BaSr4N2Se2 (C2/m)

BaSr4N2Se2 was built from Sr5N2S2 (C2/m) by replacing 20% of the Sr by Ba in an ordered pattern, then replacing S by Se.

Structure relaxed by r2SCAN in a DFT program. Relaxed separately: the hybrid HSE06, PBEsol and the machine-learned potential MACE-MPA-0.

Computing times, on virtual CPUs of a shared AMD EPYC server
Method | k-points | One run
r2SCAN | 5×5×4 | 90 s on 1 CPU
PBEsol | 5×5×4 | 37 s on 1 CPU
r2SCAN+D3(BJ) | 5×5×4 | 30 s on 1 CPU
HSE06 | 4×4×3 | 46 s on 2 CPUs
PBEsol0 | 4×4×3 | 56 s on 2 CPUs
MACE-MPA-0 | n/a | under 1 s on 1 CPU
One run is the wall time to compute the 9-atom cell from scratch, at fixed geometry with those k-points, plus any analysis of its bands, orbitals and charges, which differs between methods. Semilocal runs correct the energies, forces and stresses of HSE06 and PBEsol0 for a coarse k-mesh, and a single run's time leaves them out.

The HSE06 k-mesh is coarse, which can put its gap about 0.05 eV off.

The crystal is monoclinic (C2/m). Its primitive cell in extended XYZ format, in Å:
9
Lattice="7.0889 -2.613 0.0666 7.0889 2.613 0.0666 -4.6631 0 6.6197" pbc="T T T"
N -0.254 0 2.865
N 9.769 0 3.888
Se 5.117 0 0.413
Se 4.398 0 6.34
Ba 0 0 0
Sr -1.68 0 4.856
Sr 11.195 0 1.896
Sr 2.109 0 4.054
Sr 7.405 0 2.699

Property | r2SCAN | HSE06 | PBEsol | MACE-MPA-0
Band gap (eV) | 1.07 | 1.56 | 0.72 | n/a
Formation energy (eV/atom) | −1.350 | −1.187 | −1.187 | −1.112
Volume per atom (Å³) | 27.43 | 27.33 | 26.46 | 28.18
Bulk modulus (GPa) | n/a | 45 | 46 | 43
Harmonic-mean electron mass (m_e) | 0.294 | 0.285 | 0.251 | n/a
Harmonic-mean hole mass (m_e) | 1.43 | 1.43 | 1.28 | n/a
Shear modulus (GPa) | n/a | 21 | 21 | 21
Debye temperature from elasticity (K) | n/a | 235 | 234 | 238
Highest TO phonon at Γ (cm⁻¹) | 380 | 378 | 375 | 324

In r2SCAN the gap is indirect; the valence edge is mainly N p. The hybrid PBEsol0 in a DFT program disagrees on the band gap, giving 2.21 eV.

At 0 K, r2SCAN finds no imaginary vibration at the zone centre, though MACE-MPA-0 finds a vibration that is very soft or unstable.